Relaxed structures: NiAl3

Films of NiAl3 with (010) faces were cut to different thicknesses. Each has the bulk's composition, and bare surfaces. The in-plane lattice was held at the bulk's, and all atoms relaxed.

The (010) surface of NiAl3 (Pnma), 3.7 Å film, relaxed in PBEsol (VASP):
8
Lattice="4.783 0 0 0 6.565 0 0 0 15.8462" pbc="T T F"
Al 4.227 2.193 6.535
Al 2.947 5.475 6.535
Ni 2.824 0.85 7.923
Al 1.835 3.154 7.923
Ni 4.35 4.132 7.923
Al 0.557 6.436 7.923
Al 4.227 2.193 9.312
Al 2.947 5.475 9.312

The (010) surface of NiAl3 (Pnma), 7.3 Å film, relaxed in PBEsol (VASP):
16
Lattice="4.783 0 0 0 6.565 0 0 0 19.5059" pbc="T T F"
Al 4.333 2.128 6.708
Al 2.841 5.41 6.708
Ni 2.716 0.835 7.907
Al 1.922 3.13 7.86
Ni 4.459 4.118 7.907
Al 0.469 6.412 7.86
Al 4.083 2.161 9.42
Al 3.092 5.443 9.42
Al 1.691 1.122 10.086
Al 0.7 4.404 10.086
Al 4.314 0.153 11.646
Ni 0.324 2.447 11.599
Al 2.861 3.435 11.646
Ni 2.067 5.73 11.599
Al 1.942 1.155 12.798
Al 0.45 4.437 12.798

The (010) surface of NiAl3 (Pnma), 11.0 Å film, relaxed in PBEsol (VASP):
24
Lattice="4.783 0 0 0 6.565 0 0 0 23.1655" pbc="T T F"
Al 4.34 2.155 6.68
Al 2.835 5.437 6.68
Ni 2.716 0.862 7.914
Al 1.927 3.165 7.862
Ni 4.459 4.144 7.914
Al 0.464 6.447 7.862
Al 4.12 2.163 9.388
Al 3.054 5.446 9.388
Al 1.744 1.143 10.15
Al 0.647 4.425 10.15
Al 4.374 0.087 11.583
Ni 0.285 2.458 11.583
Al 2.801 3.369 11.583
Ni 2.107 5.741 11.583
Al 1.744 1.143 13.016
Al 0.647 4.425 13.016
Al 4.12 2.163 13.777
Al 3.054 5.446 13.777
Ni 2.716 0.862 15.251
Al 1.927 3.165 15.304
Ni 4.459 4.144 15.251
Al 0.464 6.447 15.304
Al 4.34 2.155 16.486
Al 2.835 5.437 16.486
